Relaxed structures: Lu2Si2O7

In Lu2Si2O7, one Si atom in 6 was replaced by Be, Ru or Ag. All runs used one cell of 33 atoms, in which the atoms and the lattice relaxed.

Lu2Si2O7 (C2/m), relaxed in r2SCAN0:
{"group": "C2/m", "cell": {"a": 6.738, "b": 8.815, "c": 4.704, "beta": 102.03}, "sites": [["Lu", "4g", 0, 0.3076, 0], ["O", "2c", 0, 0, 0.5], ["O", "4i", 0.1163, 0.5, 0.2852], ["O", "8j", 0.236, 0.1509, 0.2201], ["Si", "4i", 0.2197, 0, 0.4114]]}

Be substituting for Si in Lu2Si2O7 (C2/m), 1 in 6, spin-polarized, relaxed in HSE06:
33
Lattice="-5.7738 0 -4.6483 -4.366 -4.3968 4.6656 -4.366 4.3968 4.6656" pbc="T T T"
Be -4.797 0 -2.75
O -6.199 0 -2.089
Si -7.782 0 -1.854
O -3.914 0 -1.335
O -8.178 -1.338 -0.986
O -8.178 1.338 -0.986
Lu -6.762 -2.706 -0.007
Lu -6.762 2.706 -0.007
O -8.789 -3.211 0.908
O -8.789 3.211 0.908
O -5.358 -1.333 1.036
O -5.358 1.333 1.036
O -9.642 0 1.334
O -2.799 0 1.359
Si -5.679 0 1.923
O -7.263 0 2.277
Si -8.825 0 2.737
O -11.573 0 3.325
O -4.904 0 3.342
O -5.794 -3.068 3.624
O -9.098 -1.335 3.632
O -9.098 1.335 3.632
O -5.794 3.068 3.624
Lu -7.74 -2.682 4.726
Lu -4.372 -1.712 4.653
Lu -4.372 1.712 4.653
Lu -7.74 2.682 4.726
O -6.369 -1.329 5.708
O -6.369 1.329 5.708
O -10.594 0 6
Si -6.652 0 6.603
O -8.221 0 7.049
Si -9.807 0 7.41

Be substituting for Si in Lu2Si2O7 (C2/m), 1 in 6, spin-polarized, relaxed in PBEsol:
33
Lattice="-5.7172 0 -4.6232 -4.3514 -4.3897 4.6755 -4.3514 4.3897 4.6755" pbc="T T T"
Be -4.67 0 -2.709
O -6.16 0 -2.157
Si -7.748 0 -1.812
O -3.875 0 -1.294
O -8.108 -1.342 -0.939
O -8.108 1.342 -0.939
Lu -6.723 -2.71 0.036
Lu -6.723 2.71 0.036
O -8.714 -3.164 0.959
O -8.714 3.164 0.959
O -5.325 -1.342 1.053
O -5.325 1.342 1.053
O -9.6 0 1.354
O -2.793 0 1.358
Si -5.637 0 1.946
O -7.22 0 2.331
Si -8.794 0 2.772
O -11.485 0 3.365
O -4.832 0 3.359
O -5.76 -3.049 3.647
O -5.76 3.049 3.647
O -9.074 -1.346 3.66
O -9.074 1.346 3.66
Lu -7.726 -2.704 4.69
Lu -4.362 -1.716 4.682
Lu -4.362 1.716 4.682
Lu -7.726 2.704 4.69
O -6.348 -1.344 5.703
O -6.348 1.344 5.703
O -10.545 0 6.015
Si -6.621 0 6.6
O -8.182 0 7.084
Si -9.773 0 7.44

Be substituting for Si in Lu2Si2O7 (C2/m), 1 in 6, spin-polarized, relaxed in r2SCAN:
33
Lattice="-5.7506 0 -4.6302 -4.3616 -4.3864 4.6639 -4.3616 4.3864 4.6639" pbc="T T T"
Be -4.739 0 -2.725
O -6.178 0 -2.11
Si -7.765 0 -1.836
O -3.9 0 -1.312
O -8.151 -1.336 -0.968
O -8.151 1.336 -0.968
Lu -6.747 -2.699 0.011
Lu -6.747 2.699 0.011
O -8.756 -3.176 0.937
O -8.756 3.176 0.937
O -5.343 -1.334 1.045
O -5.343 1.334 1.045
O -9.625 0 1.341
O -2.789 0 1.355
Si -5.664 0 1.933
O -7.246 0 2.293
Si -8.811 0 2.746
O -11.548 0 3.342
O -4.881 0 3.347
O -5.785 -3.054 3.626
O -9.091 -1.337 3.636
O -9.091 1.337 3.636
O -5.785 3.054 3.626
Lu -7.737 -2.686 4.706
Lu -4.371 -1.712 4.66
Lu -4.371 1.712 4.66
Lu -7.737 2.686 4.706
O -6.363 -1.332 5.702
O -6.363 1.332 5.702
O -10.578 0 5.998
Si -6.647 0 6.596
O -8.212 0 7.053
Si -9.798 0 7.411

Be substituting for Si in Lu2Si2O7 (C2/m), 1 in 6, spin-polarized, relaxed in r2SCAN+D3(BJ):
33
Lattice="-5.7472 0 -4.6251 -4.3511 -4.3681 4.6488 -4.3511 4.3681 4.6488" pbc="T T T"
Be -4.735 0 -2.718
O -6.17 0 -2.101
Si -7.758 0 -1.843
O -3.892 0 -1.312
O -8.148 -1.335 -0.979
O -8.148 1.335 -0.979
Lu -6.738 -2.681 0.004
Lu -6.738 2.681 0.004
O -8.741 -3.163 0.93
O -8.741 3.163 0.93
O -5.331 -1.333 1.042
O -5.331 1.333 1.042
O -9.611 0 1.324
O -2.782 0 1.344
Si -5.652 0 1.926
O -7.235 0 2.276
Si -8.799 0 2.726
O -11.526 0 3.326
O -4.874 0 3.34
O -5.777 -3.037 3.606
O -9.078 -1.336 3.614
O -9.078 1.336 3.614
O -5.777 3.037 3.606
Lu -4.36 -1.712 4.645
Lu -4.36 1.712 4.645
Lu -7.721 -2.67 4.688
Lu -7.721 2.67 4.688
O -6.345 -1.331 5.687
O -6.345 1.331 5.687
O -10.557 0 5.968
Si -6.628 0 6.579
O -8.193 0 7.031
Si -9.78 0 7.379

Be substituting for Si in Lu2Si2O7 (C2/m), 1 in 6, spin-polarized, relaxed in r2SCAN0:
33
Lattice="-5.7712 0 -4.6341 -4.3462 -4.36 4.6292 -4.3462 4.36 4.6292" pbc="T T T"
Be -4.806 0 -2.733
O -6.201 0 -2.077
Si -7.776 0 -1.868
O -3.898 0 -1.333
O -8.175 -1.332 -1.007
O -8.175 1.332 -1.007
Lu -6.745 -2.672 -0.024
Lu -6.745 2.672 -0.024
O -8.764 -3.191 0.887
O -8.764 3.191 0.887
O -5.336 -1.324 1.021
O -5.336 1.324 1.021
O -9.613 0 1.3
O -2.793 0 1.339
Si -5.66 0 1.905
O -7.241 0 2.241
Si -8.799 0 2.694
O -11.539 0 3.285
O -4.895 0 3.318
O -5.779 -3.039 3.583
O -9.071 -1.328 3.584
O -9.071 1.328 3.584
O -5.779 3.039 3.583
Lu -4.353 -1.707 4.617
Lu -4.353 1.707 4.617
Lu -7.708 -2.647 4.688
Lu -7.708 2.647 4.688
O -6.334 -1.32 5.67
O -6.334 1.32 5.67
O -10.552 0 5.937
Si -6.62 0 6.56
O -8.186 0 6.991
Si -9.77 0 7.337

Ru substituting for Si in Lu2Si2O7 (C2/m), 1 in 6, relaxed in HSE06:
33
Lattice="-5.7493 -0.0009 -4.7097 -4.3445 -4.4676 4.723 -4.3434 4.467 4.7234" pbc="T T T"
Ru -4.286 -0.001 -2.833
O -6.197 -0.046 -2.324
Si -7.738 -0.005 -1.949
O -8.135 -1.33 -1.058
O -3.845 0.005 -1.069
O -8.11 1.33 -1.062
Lu -6.726 -2.67 -0.099
Lu -6.721 2.685 -0.096
O -8.653 -2.887 0.975
O -8.641 2.886 0.975
O -5.389 -1.349 1.074
O -5.388 1.361 1.073
O -9.645 0.005 1.402
O -2.875 0.005 1.392
Si -5.682 0.006 1.943
O -7.251 0.007 2.329
Si -8.797 0.005 2.792
O -11.706 0.006 3.415
O -4.906 0.008 3.372
O -5.724 -3.114 3.717
O -9.065 -1.326 3.713
O -9.067 1.334 3.716
O -5.721 3.126 3.714
Lu -4.389 -1.659 4.707
Lu -4.385 1.671 4.708
Lu -7.716 -2.736 4.848
Lu -7.716 2.745 4.848
O -6.359 -1.326 5.806
O -6.356 1.336 5.803
O -10.837 0.009 6.192
Si -6.706 0.007 6.681
O -8.331 0.009 6.938
Si -9.854 0.007 7.544

Ru substituting for Si in Lu2Si2O7 (C2/m), 1 in 6, relaxed in PBEsol:
33
Lattice="-5.7296 -0.0081 -4.7063 -4.3306 -4.4369 4.714 -4.3243 4.4388 4.7215" pbc="T T T"
Ru -4.278 -0.027 -2.828
O -6.163 -0.324 -2.277
Si -7.712 -0.048 -1.947
O -8.182 -1.356 -1.052
O -3.848 0.018 -1.056
O -8.023 1.317 -1.069
Lu -6.706 -2.621 -0.119
Lu -6.686 2.685 -0.08
O -8.636 -2.872 0.972
O -8.587 2.818 0.981
O -5.355 -1.349 1.071
O -5.35 1.386 1.076
O -9.633 0.01 1.387
O -2.856 0.018 1.374
Si -5.645 0.017 1.939
O -7.224 0.012 2.308
Si -8.774 0.014 2.781
O -11.645 0.02 3.421
O -4.871 0.026 3.378
O -5.725 -3.063 3.716
O -9.036 -1.329 3.7
O -9.032 1.341 3.72
O -5.711 3.105 3.704
Lu -4.39 -1.644 4.707
Lu -4.369 1.679 4.703
Lu -7.689 -2.7 4.831
Lu -7.687 2.73 4.833
O -6.334 -1.324 5.805
O -6.315 1.354 5.783
O -10.805 0.048 6.162
Si -6.668 0.024 6.676
O -8.299 0.038 6.927
Si -9.83 0.03 7.528

Ru substituting for Si in Lu2Si2O7 (C2/m), 1 in 6, relaxed in r2SCAN:
33
Lattice="-5.7489 -0.0064 -4.7035 -4.3451 -4.4424 4.7126 -4.3403 4.4444 4.7189" pbc="T T T"
Ru -4.299 -0.025 -2.823
O -6.195 -0.322 -2.266
Si -7.739 -0.051 -1.945
O -8.214 -1.352 -1.058
O -8.046 1.309 -1.074
O -3.87 0.016 -1.049
Lu -6.729 -2.622 -0.122
Lu -6.704 2.686 -0.088
O -8.668 -2.873 0.974
O -8.61 2.826 0.976
O -5.38 -1.338 1.078
O -5.371 1.378 1.079
O -9.65 0.013 1.392
O -2.849 0.017 1.376
Si -5.676 0.02 1.943
O -7.249 0.018 2.313
Si -8.795 0.016 2.778
O -11.7 0.021 3.415
O -4.901 0.03 3.372
O -5.741 -3.076 3.707
O -9.061 -1.321 3.693
O -9.063 1.336 3.714
O -5.727 3.12 3.696
Lu -4.407 -1.644 4.703
Lu -4.385 1.683 4.702
Lu -7.714 -2.703 4.835
Lu -7.716 2.732 4.837
O -6.359 -1.314 5.808
O -6.342 1.347 5.788
O -10.828 0.046 6.163
Si -6.701 0.025 6.676
O -8.326 0.037 6.927
Si -9.855 0.03 7.518

Ru substituting for Si in Lu2Si2O7 (C2/m), 1 in 6, relaxed in r2SCAN+D3(BJ):
33
Lattice="-5.7446 -0.0065 -4.6972 -4.3333 -4.4224 4.6956 -4.33 4.4283 4.7041" pbc="T T T"
Ru -4.295 -0.027 -2.818
O -6.186 -0.339 -2.255
Si -7.731 -0.052 -1.95
O -8.214 -1.351 -1.07
O -8.035 1.306 -1.082
O -3.871 0.017 -1.045
Lu -6.717 -2.6 -0.134
Lu -6.692 2.674 -0.092
O -8.651 -2.854 0.969
O -8.591 2.805 0.977
O -5.366 -1.336 1.074
O -5.357 1.379 1.077
O -9.637 0.016 1.377
O -2.838 0.019 1.364
Si -5.663 0.022 1.935
O -7.236 0.019 2.294
Si -8.78 0.019 2.758
O -11.682 0.025 3.402
O -4.892 0.032 3.363
O -5.733 -3.057 3.686
O -9.045 -1.317 3.671
O -9.045 1.335 3.694
O -5.718 3.108 3.676
Lu -4.398 -1.64 4.689
Lu -4.372 1.684 4.685
Lu -7.697 -2.683 4.813
Lu -7.699 2.718 4.818
O -6.341 -1.31 5.793
O -6.319 1.349 5.771
O -10.807 0.053 6.131
Si -6.682 0.029 6.656
O -8.307 0.046 6.895
Si -9.835 0.036 7.483

Ru substituting for Si in Lu2Si2O7 (C2/m), 1 in 6, relaxed in r2SCAN0:
33
Lattice="-5.7359 -0.0008 -4.6897 -4.325 -4.4359 4.6915 -4.3241 4.4355 4.6919" pbc="T T T"
Ru -4.273 -0.001 -2.818
O -6.182 -0.045 -2.31
Si -7.721 -0.004 -1.951
O -8.119 -1.323 -1.068
O -3.843 0.005 -1.06
O -8.094 1.323 -1.071
Lu -6.702 -2.644 -0.108
Lu -6.697 2.659 -0.105
O -8.619 -2.857 0.969
O -8.607 2.854 0.971
O -5.366 -1.342 1.067
O -5.364 1.355 1.067
O -9.613 0.005 1.381
O -2.861 0.006 1.376
Si -5.66 0.007 1.929
O -7.225 0.007 2.302
Si -8.765 0.006 2.759
O -11.668 0.006 3.389
O -4.89 0.008 3.35
O -5.708 -3.091 3.681
O -9.032 -1.317 3.677
O -9.034 1.325 3.681
O -5.705 3.104 3.679
Lu -4.37 -1.653 4.675
Lu -4.366 1.666 4.675
Lu -7.685 -2.707 4.812
Lu -7.685 2.717 4.812
O -6.324 -1.318 5.773
O -6.321 1.329 5.77
O -10.79 0.01 6.137
Si -6.673 0.007 6.641
O -8.292 0.009 6.888
Si -9.813 0.007 7.48

Ag substituting for Si in Lu2Si2O7 (C2/m), 1 in 6, spin-polarized, relaxed in HSE06:
33
Lattice="-5.7298 0.017 -4.6501 -4.4233 -4.5244 4.7895 -4.4132 4.4683 4.7461" pbc="T T T"
O -6.151 -1.096 -2.621
Si -7.481 -0.265 -2.008
O -7.044 1.116 -1.386
O -4.055 0.139 -1.009
O -8.134 -1.311 -0.915
Lu -6.602 2.701 -0.207
Lu -6.819 -2.718 0.072
Lu -3.574 -1.619 0.174
O -8.666 2.848 0.365
O -8.747 -2.785 1.142
O -5.523 -1.239 1.23
O -5.339 1.482 1.187
O -2.798 -0.019 1.43
O -9.704 0.061 1.535
Ag -8.654 3.974 1.943
Si -5.741 0.168 2.062
O -7.308 0.298 2.45
Si -8.841 0.093 2.92
O -11.787 0.069 3.502
O -4.947 0.16 3.495
O -5.785 -3.158 3.826
O -9.009 -1.24 3.836
O -5.996 3.138 3.816
O -9.238 1.376 3.864
Lu -4.498 -1.571 4.745
Lu -7.792 -2.767 4.957
Lu -4.762 1.789 5.03
O -6.468 -1.279 5.86
O -6.753 1.345 5.923
O -11.062 -0.088 6.369
Si -6.936 -0.018 6.789
O -8.542 -0.186 7.115
Si -10.052 -0.078 7.726

Ag substituting for Si in Lu2Si2O7 (C2/m), 1 in 6, spin-polarized, relaxed in PBEsol:
33
Lattice="-5.7065 -0.0012 -4.6382 -4.4142 -4.498 4.7706 -4.3808 4.4256 4.7334" pbc="T T T"
O -6.155 -1.112 -2.648
Si -7.482 -0.283 -2.014
O -7.036 1.095 -1.363
O -4.044 0.161 -1.024
O -8.128 -1.344 -0.929
Lu -6.544 2.666 -0.188
Lu -6.841 -2.705 0.125
Lu -3.582 -1.611 0.137
O -8.624 2.802 0.336
O -8.749 -2.912 1.087
O -5.509 -1.244 1.213
O -5.285 1.486 1.193
O -2.833 -0.01 1.412
O -9.658 0.044 1.52
Ag -8.639 4.004 1.877
Si -5.693 0.161 2.07
O -7.266 0.329 2.465
Si -8.807 0.088 2.918
O -11.693 0.035 3.505
O -4.892 0.129 3.504
O -5.773 -3.131 3.816
O -8.963 -1.264 3.823
O -5.977 3.082 3.808
O -9.227 1.361 3.871
Lu -4.424 -1.623 4.778
Lu -7.742 -2.742 4.933
Lu -4.742 1.744 5.002
O -6.403 -1.299 5.844
O -6.72 1.34 5.9
O -10.976 -0.113 6.319
Si -6.875 -0.034 6.777
O -8.481 -0.228 7.109
Si -10 -0.1 7.704

Ag substituting for Si in Lu2Si2O7 (C2/m), 1 in 6, spin-polarized, relaxed in r2SCAN:
33
Lattice="-5.7264 0.0009 -4.6391 -4.4222 -4.4946 4.7646 -4.3982 4.4395 4.735" pbc="T T T"
O -6.179 -1.107 -2.64
Si -7.498 -0.274 -2.011
O -7.043 1.098 -1.374
O -4.071 0.162 -1.015
O -8.147 -1.323 -0.923
Lu -6.573 2.678 -0.192
Lu -6.843 -2.705 0.102
Lu -3.586 -1.61 0.151
O -8.651 2.799 0.343
O -8.771 -2.904 1.08
O -5.525 -1.233 1.218
O -5.31 1.485 1.197
O -2.821 -0.008 1.42
O -9.682 0.051 1.521
Ag -8.665 3.998 1.894
Si -5.722 0.166 2.066
O -7.29 0.322 2.453
Si -8.826 0.101 2.907
O -11.743 0.056 3.491
O -4.927 0.137 3.495
O -5.787 -3.131 3.8
O -8.988 -1.239 3.817
O -5.998 3.109 3.802
O -9.241 1.377 3.85
Lu -4.452 -1.604 4.766
Lu -7.769 -2.732 4.931
Lu -4.759 1.761 5
O -6.433 -1.281 5.848
O -6.746 1.341 5.899
O -11.005 -0.091 6.32
Si -6.906 -0.022 6.775
O -8.507 -0.207 7.109
Si -10.025 -0.08 7.693

Ag substituting for Si in Lu2Si2O7 (C2/m), 1 in 6, spin-polarized, relaxed in r2SCAN+D3(BJ):
33
Lattice="-5.7184 -0.0018 -4.6262 -4.4122 -4.4821 4.7438 -4.3854 4.4265 4.7162" pbc="T T T"
O -6.171 -1.113 -2.637
Si -7.486 -0.279 -2.009
O -7.023 1.09 -1.376
O -4.071 0.163 -1.016
O -8.137 -1.324 -0.922
Lu -6.555 2.667 -0.197
Lu -6.831 -2.697 0.104
Lu -3.582 -1.607 0.147
O -8.633 2.788 0.326
O -8.757 -2.902 1.082
O -5.518 -1.231 1.212
O -5.292 1.487 1.193
O -2.82 -0.007 1.413
O -9.663 0.048 1.507
Ag -8.648 3.982 1.879
Si -5.709 0.17 2.056
O -7.275 0.34 2.435
Si -8.807 0.103 2.89
O -11.715 0.055 3.474
O -4.915 0.133 3.482
O -5.773 -3.124 3.781
O -8.962 -1.236 3.796
O -9.226 1.375 3.833
O -5.99 3.093 3.783
Lu -4.44 -1.606 4.748
Lu -7.749 -2.722 4.907
Lu -4.745 1.755 4.978
O -6.41 -1.283 5.825
O -6.731 1.338 5.875
O -10.98 -0.092 6.286
Si -6.886 -0.024 6.75
O -8.485 -0.217 7.078
Si -10.001 -0.085 7.657
